Relaxed structures: Si2CGe

The amount of As in Si2CGe was varied, by putting it in place of one Ge atom (site 2 of 2) in cells of 32 and 16 atoms. In each cell the atoms and the lattice relaxed.

Si2CGe (Cmm2), relaxed in PBEsol (GPAW):
{"group": "Cmm2", "cell": {"a": 6.969, "b": 14.085, "c": 4.887}, "sites": [["C", "4c", 0.25, 0.25, 0.2541], ["C", "4e", 0, 0.3622, 0.7481], ["Ge", "4d", 0.2089, 0.5, 0.2547], ["Ge", "4e", 0, 0.1303, 0.7507], ["Si", "2a", 0, 0, 0.0339], ["Si", "2b", 0, 0.5, 0.8752], ["Si", "4e", 0, 0.2613, 0.0365], ["Si", "8f", 0.2178, 0.3556, 0.5006]]}

Si2CGe (Cmm2), relaxed in LDA (CP2K):
{"group": "Cmm2", "cell": {"a": 6.898, "b": 13.908, "c": 4.841}, "sites": [["C", "4c", 0.25, 0.25, 0.2554], ["C", "4e", 0, 0.3631, 0.7468], ["Ge", "4d", 0.2136, 0.5, 0.2532], ["Ge", "4e", 0, 0.1308, 0.7509], ["Si", "2a", 0, 0, 0.029], ["Si", "2b", 0, 0.5, 0.884], ["Si", "4e", 0, 0.2611, 0.0355], ["Si", "8f", 0.2192, 0.3564, 0.5008]]}

As substituting for Ge (site 2 of 2) in Si2CGe (Cmm2), 12.5% As, relaxed in r2SCAN (VASP):
32
Lattice="-3.5102 -7.0202 -0.0014 -7.0238 0.0008 -4.8702 7.0206 -0.0011 -4.8656" pbc="T T T"
Si -0.02 0 -9.626
C -1.765 -3.515 -8.497
Si -5.489 -5.005 -7.309
Si -1.537 -5.006 -7.304
Si -1.981 -2.015 -7.308
Si 1.977 -2.019 -7.305
C -7.014 -5.116 -6.092
Ge -3.517 -5.143 -6.086
C 0.007 -5.125 -6.119
C -3.503 -1.9 -6.09
Ge -0.006 -1.876 -6.089
C 3.518 -1.9 -6.118
Si -7.066 -7.019 -5.388
Si 3.493 -0.002 -5.381
Si 0.017 -0.001 -4.781
Si -7.037 -3.687 -4.681
Si 0.016 -3.693 -4.676
Si -3.513 -3.325 -4.673
Si 3.513 -3.335 -4.682
As -1.966 0 -3.66
Ge -1.548 -7.018 -3.625
C -5.28 -3.52 -3.633
C -1.749 -3.5 -3.63
C 1.768 -3.506 -3.626
Ge -5.076 -0.001 -3.634
Ge 5.034 0 -3.638
Si -5.48 -4.975 -2.42
Si -1.521 -5 -2.433
Si -1.966 -2.044 -2.419
Si 1.987 -2.017 -2.43
Ge -3.5 -5.164 -1.225
Ge 0.011 -1.858 -1.219

As substituting for Ge (site 2 of 2) in Si2CGe (Cmm2), 12.5% As, relaxed in PBEsol (GPAW):
32
Lattice="-3.505 -7.047 -0.0009 -7.0122 0.0005 -4.8462 7.0103 -0.0007 -4.8435" pbc="T T T"
Si -3.536 -7.042 -9.52
C -1.759 -3.527 -8.468
Si -5.488 -5.01 -7.271
Si -1.52 -5.013 -7.269
Si -1.987 -2.039 -7.27
Si 1.987 -2.041 -7.271
Ge -3.507 -5.193 -6.054
C -6.999 -5.096 -6.052
C 0.011 -5.12 -6.08
Ge -0.002 -1.861 -6.058
C 3.515 -1.933 -6.081
C -3.494 -1.946 -6.049
Si -7.066 -7.045 -5.447
Si 3.472 -0.002 -5.431
Si -7.024 -3.691 -4.658
Si 0.019 -3.707 -4.657
Si -3.504 -3.349 -4.65
Si 3.51 -3.348 -4.663
Si 0.017 -0.005 -4.695
Ge -1.493 -7.045 -3.584
C -5.269 -3.534 -3.628
C -1.744 -3.513 -3.625
C 1.768 -3.52 -3.621
Ge -5.022 -0.002 -3.61
As -2.021 0 -3.645
Ge 4.959 -0.001 -3.609
Si -5.478 -4.988 -2.413
Si -1.504 -4.998 -2.416
Si -1.968 -2.057 -2.411
Si 1.999 -2.044 -2.413
Ge -3.493 -5.206 -1.216
Ge 0.013 -1.833 -1.21

As substituting for Ge (site 2 of 2) in Si2CGe (Cmm2), 12.5% As, relaxed in LDA (CP2K):
32
Lattice="-3.4642 -6.9622 -0.0012 -6.9299 -0.0001 -4.8068 6.9267 0.0001 -4.8022" pbc="T T T"
Si -3.487 -6.96 -9.47
C -1.739 -3.484 -8.392
Si -5.417 -4.961 -7.212
Si -1.514 -4.96 -7.207
Si -1.957 -2.002 -7.212
Si 1.951 -2.003 -7.208
C -6.921 -5.052 -6.009
Ge -3.469 -5.12 -6.004
C 0.007 -5.068 -6.032
C -3.456 -1.907 -6.007
C 3.47 -1.898 -6.032
Ge -0.007 -1.845 -6.006
Si -6.982 -6.961 -5.365
Si 3.442 -0.001 -5.349
Si 0.022 -0.002 -4.688
Si 0.015 -3.658 -4.622
Si -6.942 -3.648 -4.626
Si -3.465 -3.308 -4.619
Si 3.466 -3.311 -4.627
C -5.207 -3.489 -3.591
C -1.726 -3.473 -3.588
C 1.742 -3.478 -3.584
Ge -4.984 0 -3.583
As -1.971 0 -3.608
Ge 1.963 0.001 -3.566
Ge 4.937 0 -3.586
Si -1.5 -4.953 -2.398
Si -5.406 -4.928 -2.386
Si -1.938 -2.034 -2.383
Si 1.963 -2.008 -2.396
Ge -3.453 -5.137 -1.203
Ge 0.013 -1.823 -1.198

As substituting for Ge (site 2 of 2) in Si2CGe (Cmm2), 25% As, relaxed in r2SCAN (VASP):
16
Lattice="-0.0025 0 -4.8536 -7.014 0 -0.0035 -3.507 7.0281 -0.0017" pbc="T T T"
Si -7.015 0 -4.79
Si -3.505 3.308 -4.651
Si -7.012 3.72 -4.653
Ge -5.086 0 -3.602
As -1.972 0 -3.643
C -5.262 3.518 -3.628
C -1.755 3.51 -3.626
Si -5.021 2.024 -2.433
Si -1.973 2.052 -2.42
Si -8.528 5.004 -2.434
Si -5.48 4.976 -2.422
Ge -7.009 1.89 -1.219
C -3.489 1.89 -1.229
C -6.996 5.138 -1.231
Ge -3.502 5.138 -1.217
Si -3.57 0 -0.521

As substituting for Ge (site 2 of 2) in Si2CGe (Cmm2), 25% As, relaxed in PBEsol (GPAW):
16
Lattice="-0.0015 0 -4.8185 -7.0084 0 -0.002 -3.5042 7.0673 -0.001" pbc="T T T"
Si -0.013 0 -4.683
Si -3.497 3.34 -4.624
Si -7.001 3.727 -4.625
Ge -5.038 0 -3.552
As -2.041 0 -3.613
C -8.757 3.529 -3.616
C -5.252 3.538 -3.615
Si -5.001 2.056 -2.41
Si -1.974 2.071 -2.404
Si -8.505 5.011 -2.411
Si -5.478 4.996 -2.405
Ge -6.997 1.869 -1.207
C -3.479 1.938 -1.21
C -6.983 5.129 -1.211
Ge -3.493 5.198 -1.206
Si -3.596 0 -0.598

As substituting for Ge (site 2 of 2) in Si2CGe (Cmm2), 25% As, relaxed in LDA (CP2K):
16
Lattice="-0.0031 0 -4.7724 -6.9174 0 -0.0043 -3.4587 6.9984 -0.0022" pbc="T T T"
Si -6.919 0 -4.66
Si -3.456 3.316 -4.591
Si -6.914 3.682 -4.593
As -1.996 0 -3.574
C -8.646 3.497 -3.577
C -5.187 3.501 -3.575
Ge -4.979 0 -3.528
Si -4.951 2.024 -2.39
Si -1.94 2.052 -2.376
Si -5.399 4.946 -2.378
Si -8.41 4.974 -2.392
Ge -6.909 1.85 -1.192
C -3.439 1.917 -1.204
C -6.898 5.081 -1.207
Ge -3.45 5.149 -1.19
Si -3.542 0 -0.579
